Monoclinic Dy2CoSi2 from first principles

The starting structure is Materials Project mp-31093.

Method
VASP relaxed the atoms and the lattice in PBE, with PBE PAW potentials (Si, Co, Dy_3), a 520 eV cutoff, Gaussian smearing of 0.1 eV and 7×7×3 k-points along the computed cell's own vectors. The spins are collinear and spin–orbit coupling is left out, so no moment has an orbital part. An atom's moment is the part within a sphere round it, so the atoms' moments needn't add up to the cell's. In a test, a search of spin orders like the one below ended with antiparallel spins for three in four known antiferromagnets, and with parallel ones for seven in eight ferromagnets.

Computing times, on virtual CPUs of a shared Intel Xeon server
Method | k-points | Work | Runs | Total CPU time
PBE (VASP) | 7×7×3 | 1 cell of 10 atoms, relaxed | 6 | 6 h
A total includes any relaxation, mostly from another method's geometry, and further runs for band edges, spin states, other properties or references, whose cells and meshes can differ.

The 4f electrons of Dy are frozen in the core, as in Dy³⁺, so no computed moment includes theirs. By Hund's rules the free ion has 10 μB, from spin and orbit together, and a crystal's field can lower that. The PBE formation energy is against the pure elements, each relaxed by the same method, and has no fitted corrections. In a test on known compounds, such values lay typically 0.05 eV per atom from measured enthalpies, and over 0.18 in one case of ten. It doesn't show whether the crystal is stable against other compounds.

Results
Net spin moment of the 10-atom cell, without the 4f electrons of Dy: PBE gives 0.01 μB
Formation energy: PBE gives −0.764 eV/atom
Volume: PBE gives 18.78 Å³ per atom

In PBE the state given has no atom with a moment of 0.1 μB or more, and no gap or one of under 0.1 eV. Its spins started with sizes of 2.5 μB on Co. The crystal was first relaxed from a start with parallel spins, and two other patterns of signs were then tried at that geometry. The first state is the one given. The nearest other had no atom with a moment of 0.1 μB or more, with a net moment of 0.00 μB for this cell, and lay 1 meV per atom of Co above it. So small a difference leaves the true order open. The relaxation kept the symmetry of the atoms and their starting spins. Any distortions of under 0.02 Å were then averaged out.

Structure
The crystal is monoclinic, C2/m (No. 12), with a = 10.440 Å, b = 4.131 Å, c = 9.990 Å, β = 119.3°. These and the sites are of the conventional cell, and the computed one has 10 atoms.

Element | Site | Position | Spin moment in PBE, without the 4f electrons of Dy (μB)
Si | 4i | 0.4946, 0, 0.1263 | 0.00
Si | 4i | 0.3474, 0, 0.4330 | 0.00
Co | 4i | 0.2733, 0, 0.6211 | 0.00
Dy | 4i | 0.1862, 0, 0.1059 | 0.00
Dy | 4i | 0.0008, 0, 0.6716 | 0.00